Relaxed structures: MoO3

In MoO3, one Mo atom in 8 (site 2 of 2) was replaced by Ge, Se or Re. All runs used one cell of 32 atoms, in which the atoms and the lattice relaxed.

MoO3 (P21/c), relaxed in r2SCAN+rVV10 (our DFT code):
{"group": "P2_1/c", "cell": {"a": 7.129, "b": 7.493, "c": 10.311, "beta": 131.85}, "sites": [["Mo", "4e", 0.0424, 0.0429, 0.2875], ["Mo", "4e", 0.4598, 0.5319, 0.7067], ["O", "4e", 0.0232, 0.2393, 0.7192], ["O", "4e", 0.1977, 0.0275, 0.997], ["O", "4e", 0.2065, 0.0654, 0.5064], ["O", "4e", 0.2915, 0.5416, 0.2924], ["O", "4e", 0.2963, 0.5433, 0.7986], ["O", "4e", 0.479, 0.738, 0.193]]}

Ge substituting for Mo (site 2 of 2) in MoO3 (P21/c), 1 in 8, spin-polarized, relaxed in r2SCAN (our DFT code):
32
Lattice="7.249 0.0273 -0.0095 0.0277 7.5715 0.0337 0.138 0.0349 7.6842" pbc="T T T"
O 1.496 4.249 0.036
O 1.78 7.34 0.034
O 3.618 3.826 1.532
O 1.842 1.987 1.622
Mo 5.435 3.529 1.637
O 3.649 0.036 1.74
O 5.573 5.628 1.677
Ge 1.842 0.105 1.868
O 7.279 0.147 1.973
O 5.376 1.887 2.195
O 7.3 3.736 2.24
Mo 5.487 7.32 2.166
Mo 1.84 4.022 2.256
O 1.847 5.795 2.295
O 1.973 0.396 3.79
O 5.161 4.022 3.821
O 2.22 3.634 3.89
O 5.374 7.195 3.895
O 5.801 1.869 5.363
Mo 5.611 3.599 5.437
O 7.347 4.132 5.449
O 2.287 5.771 5.54
Mo 1.941 0.371 5.554
O 0.171 7.254 5.71
O 3.72 0.364 5.893
O 1.565 2.014 5.962
Mo 2.02 4.133 6.049
O 3.744 3.536 6.129
Mo 5.622 7.359 6.062
O 5.293 5.657 6.157
O 5.936 3.408 7.645
O 5.708 0.275 7.674

Ge substituting for Mo (site 2 of 2) in MoO3 (P21/c), 1 in 8, spin-polarized, relaxed in PBEsol (our DFT code):
32
Lattice="7.4592 0.0188 -0.0482 0.0199 7.4602 0.0235 0.1009 0.0244 7.6077" pbc="T T T"
O 5.605 0.264 -0.005
O 1.578 3.816 0.016
O 3.75 3.748 1.537
Mo 5.514 3.572 1.601
O 5.694 5.566 1.637
Ge 1.934 0.046 1.81
O 0.045 0.031 1.906
O 1.925 1.92 1.866
O 1.915 5.624 1.911
O 3.819 7.464 1.893
O 5.607 1.87 2.127
Mo 1.782 3.774 2.133
Mo 5.698 7.303 2.095
O 7.458 3.765 2.176
O 5.347 3.981 3.745
O 1.907 0.069 3.764
O 2.211 3.757 3.841
O 5.671 7.176 3.847
O 5.959 1.869 5.363
Mo 5.855 3.634 5.378
O 0.101 4.074 5.402
Mo 1.761 0.2 5.548
O 3.784 0.348 5.696
O 1.62 1.965 5.674
O 2.285 5.675 5.722
O 7.528 7.216 5.696
Mo 2.145 3.92 5.94
Mo 5.514 7.355 5.936
O 3.85 3.468 5.995
O 5.396 5.594 5.985
O 6.02 3.47 7.521
O 1.979 0.063 7.55

Ge substituting for Mo (site 2 of 2) in MoO3 (P21/c), 1 in 8, spin-polarized, relaxed in r2SCAN+rVV10 (our DFT code):
32
Lattice="7.1437 0.0157 0.0513 0.0158 7.4757 0.0339 0.2003 0.0348 7.573" pbc="T T T"
O 1.398 4.245 0.074
O 1.61 7.188 0.055
O 1.946 1.974 1.521
O 3.589 3.973 1.484
O 3.627 7.325 1.64
Mo 5.354 3.473 1.651
O 5.714 5.545 1.672
Ge 1.832 0.109 1.862
O 7.182 0.312 2.146
O 5.105 1.853 2.229
Mo 5.42 7.208 2.18
O 7.207 3.499 2.32
Mo 1.817 3.968 2.255
O 1.676 5.73 2.371
O 2.134 0.464 3.738
O 5.071 4.027 3.804
O 2.275 3.53 3.857
O 5.172 7.039 3.893
O 5.782 1.825 5.245
Mo 5.559 3.546 5.393
O 7.291 4.118 5.383
Mo 1.968 0.372 5.493
O 2.371 5.704 5.46
O 0.207 7.099 5.452
O 1.507 1.985 5.941
O 3.716 0.405 5.975
Mo 2.022 4.084 5.989
Mo 5.594 7.252 6.019
O 3.725 3.424 6.124
O 5.233 5.561 6.194
O 5.84 0.313 7.601
O 5.957 3.286 7.563

Se substituting for Mo (site 2 of 2) in MoO3 (P21/c), 1 in 8, relaxed in r2SCAN (our DFT code):
32
Lattice="7.0649 0.0269 0.0767 0.0278 7.6381 -0.0609 0.2338 -0.0622 7.902" pbc="T T T"
O 1.479 4.386 0.045
O 5.6 0.068 0.11
Se 1.892 0.377 1.36
O 2.173 1.972 1.358
Mo 5.332 3.452 1.685
O 3.293 7.196 1.698
O 3.605 4.125 1.758
O 5.684 5.729 1.796
O 5.013 1.739 2.019
O 7.093 3.425 2.245
Mo 5.601 7.411 2.18
O 0.338 0.285 2.279
Mo 1.824 3.987 2.424
O 1.442 5.598 2.681
O 5.237 7.376 3.845
O 5.145 3.828 3.933
O 2.158 3.453 4.027
O 2.287 0.597 4.088
O 0.198 7.307 5.52
Mo 5.465 3.518 5.6
Mo 1.938 0.374 5.714
O 5.752 1.807 5.662
O 7.223 4.129 5.722
O 2.295 5.778 5.704
O 5.207 5.656 6.167
O 3.751 0.309 6.307
O 1.58 1.988 6.272
O 3.713 3.495 6.267
Mo 1.952 4.163 6.258
Mo 5.528 7.354 6.266
O 1.614 7.333 7.802
O 5.81 3.431 7.893

Se substituting for Mo (site 2 of 2) in MoO3 (P21/c), 1 in 8, relaxed in PBEsol (our DFT code):
32
Lattice="7.1251 0.0191 0.0063 0.02 7.5998 -0.0237 0.158 -0.0242 7.8086" pbc="T T T"
O 5.648 7.488 0.036
O 1.513 4.251 0.053
Se 1.905 0.343 1.429
O 2.186 1.954 1.439
Mo 5.364 3.508 1.631
O 3.604 4.096 1.714
O 3.404 7.176 1.656
O 5.068 1.763 1.8
O 5.669 5.689 1.942
O 7.138 3.436 2.165
Mo 5.568 7.417 2.165
O 0.228 0.331 2.264
Mo 1.812 3.997 2.328
O 1.466 5.647 2.473
O 5.156 3.668 3.832
O 5.219 7.534 3.849
O 2.208 0.52 3.981
O 2.12 3.545 3.975
Mo 5.472 3.524 5.531
O 0.139 7.298 5.532
Mo 1.9 0.35 5.638
O 7.233 4.106 5.574
O 5.751 1.813 5.748
O 2.225 5.783 5.68
O 5.175 5.628 5.891
O 1.567 1.993 6.148
O 3.684 3.513 6.149
Mo 5.495 7.326 6.132
O 3.71 0.301 6.202
Mo 1.922 4.126 6.156
O 5.77 3.665 7.743
O 1.548 7.327 7.783

Se substituting for Mo (site 2 of 2) in MoO3 (P21/c), 1 in 8, relaxed in r2SCAN+rVV10 (our DFT code):
32
Lattice="6.999 0.0302 0.1177 0.0308 7.5367 -0.038 0.2793 -0.0393 7.7211" pbc="T T T"
O 5.591 0.204 0.147
O 1.403 4.343 0.092
O 2.18 1.95 1.302
Se 1.876 0.36 1.359
O 3.58 4.122 1.648
O 3.319 7.082 1.647
Mo 5.289 3.414 1.698
O 5.679 5.652 1.715
O 4.921 1.736 2.14
Mo 5.525 7.308 2.199
O 0.319 0.323 2.283
O 7.037 3.363 2.317
Mo 1.821 3.959 2.373
O 1.435 5.564 2.678
O 5.05 3.939 3.878
O 5.163 7.158 3.863
O 2.349 0.626 3.961
O 2.235 3.403 3.955
O 5.753 1.8 5.428
O 0.246 7.166 5.36
Mo 5.448 3.508 5.504
Mo 1.956 0.373 5.576
O 7.199 4.14 5.58
O 2.38 5.714 5.568
O 1.542 1.973 6.148
Mo 1.977 4.114 6.13
O 3.748 0.366 6.223
O 3.718 3.407 6.231
O 5.185 5.589 6.227
Mo 5.519 7.287 6.18
O 5.88 3.293 7.734
O 1.623 7.202 7.666

Re substituting for Mo (site 2 of 2) in MoO3 (P21/c), 1 in 8, relaxed in r2SCAN (our DFT code) (doubtful):
32
Lattice="7.2724 -0.0004 -0.0698 -0.0005 7.391 -0.0008 0.0788 -0.0013 7.9819" pbc="T T T"
O 5.7 0.136 -0.028
O 1.539 0.289 0.032
O 1.584 3.549 0.012
Mo 5.461 3.52 1.595
Re 1.831 0.157 1.704
O 3.648 3.954 1.677
O 3.606 7.131 1.705
O 5.753 5.51 1.78
O 1.54 5.638 1.851
O 5.191 1.791 2.065
O 2.135 1.863 2.148
O 0.039 3.445 2.24
O 0.05 0.276 2.293
Mo 1.836 3.881 2.3
Mo 5.487 7.224 2.267
O 5.26 3.829 3.91
O 5.232 7.106 3.948
O 2.106 7.247 3.916
O 2.119 3.989 3.977
Mo 1.829 0.129 5.593
Mo 5.559 3.549 5.569
O 5.778 1.78 5.654
O 1.609 1.888 5.705
O 0.072 3.985 5.761
O 0.061 7.09 5.763
O 3.68 0.291 6.187
O 3.701 3.398 6.158
O 5.252 5.488 6.195
O 2.149 5.606 6.246
Mo 1.927 3.836 6.328
Mo 5.464 7.252 6.293
O 5.79 3.405 7.893

Re substituting for Mo (site 2 of 2) in MoO3 (P21/c), 1 in 8, relaxed in PBEsol (our DFT code):
32
Lattice="7.3592 -0.0002 -0.072 -0.0002 7.5317 0.0074 0.0762 0.0076 7.8683" pbc="T T T"
O 1.675 0.102 0.006
O 1.67 3.807 0.035
O 5.652 7.47 -0.009
Mo 5.524 3.581 1.613
Re 1.859 0.172 1.725
O 3.691 3.954 1.745
O 3.659 7.354 1.806
O 5.355 1.822 1.875
O 5.719 5.602 1.922
O 2.051 1.917 1.968
O 1.67 5.752 1.985
O 0.043 0.197 2.123
O 0.036 3.595 2.133
Mo 1.852 3.972 2.236
Mo 5.548 7.353 2.19
O 5.387 3.71 3.836
O 2.013 0.058 3.852
O 2.07 3.879 3.942
O 5.401 7.447 3.911
Mo 5.646 3.578 5.539
Mo 1.84 0.188 5.585
O 0.072 3.97 5.712
O 7.413 7.327 5.694
O 5.782 1.822 5.772
O 1.689 1.938 5.825
O 5.371 5.589 5.908
O 3.717 0.203 6.014
O 3.745 3.562 6.045
O 2.104 5.716 5.972
Mo 5.52 7.343 6.141
Mo 1.969 3.957 6.193
O 5.784 3.681 7.77

Re substituting for Mo (site 2 of 2) in MoO3 (P21/c), 1 in 8, relaxed in SG4 (VASP) (doubtful):
32
Lattice="7.4148 -0.0007 -0.0735 -0.0008 7.5952 0.0056 0.0753 0.0056 7.8833" pbc="T T T"
O 1.794 0.146 -0.001
O 1.781 3.804 0.027
O 5.597 7.535 -0.018
Mo 5.569 3.597 1.63
Re 1.873 0.184 1.743
O 3.718 3.89 1.849
O 5.495 1.839 1.896
O 5.662 5.647 1.907
O 1.783 5.798 1.936
O 3.699 7.52 1.9
O 0.033 0.098 2.029
O 1.961 1.943 2.025
O 0.031 3.727 2.04
Mo 1.868 4.021 2.225
Mo 5.588 7.401 2.18
O 5.525 3.742 3.847
O 1.929 0.023 3.863
O 1.976 3.958 3.943
O 5.542 7.496 3.909
Mo 1.868 0.195 5.604
Mo 5.673 3.593 5.563
O 5.698 1.835 5.789
O 1.83 1.95 5.806
O 0.069 3.872 5.823
O 3.747 0.073 5.925
O 5.537 5.636 5.912
O 0.056 7.513 5.868
O 3.767 3.718 5.957
O 1.99 5.761 6.009
Mo 5.578 7.391 6.136
Mo 1.969 3.998 6.193
O 5.719 3.697 7.792

Re substituting for Mo (site 2 of 2) in MoO3 (P21/c), 1 in 8, relaxed in r2SCAN+rVV10 (our DFT code):
32
Lattice="7.2163 -0.0006 -0.069 -0.0007 7.3144 0.0014 0.0773 0.001 7.7996" pbc="T T T"
O 5.732 0.237 -0.011
O 1.472 0.379 0.009
O 1.486 3.407 0.033
O 3.609 3.942 1.538
Mo 5.388 3.481 1.56
O 3.59 7.028 1.577
Re 1.84 0.161 1.662
O 5.762 5.453 1.659
O 1.479 5.577 1.728
O 5.099 1.776 2.103
O 2.173 1.845 2.174
Mo 1.793 3.841 2.248
Mo 5.474 7.145 2.215
O 0.063 0.303 2.325
O 0.029 3.382 2.293
O 5.134 3.894 3.804
O 2.164 7.074 3.812
O 2.17 4.035 3.904
O 5.14 6.941 3.879
O 5.756 1.762 5.414
Mo 5.499 3.526 5.436
Mo 1.831 0.118 5.465
O 1.566 1.873 5.469
O 0.067 3.996 5.577
O 0.06 6.969 5.593
O 3.652 0.34 6.092
O 3.669 3.315 6.071
Mo 1.894 3.786 6.191
O 5.183 5.43 6.165
O 2.156 5.551 6.216
Mo 5.438 7.189 6.154
O 5.809 3.278 7.695
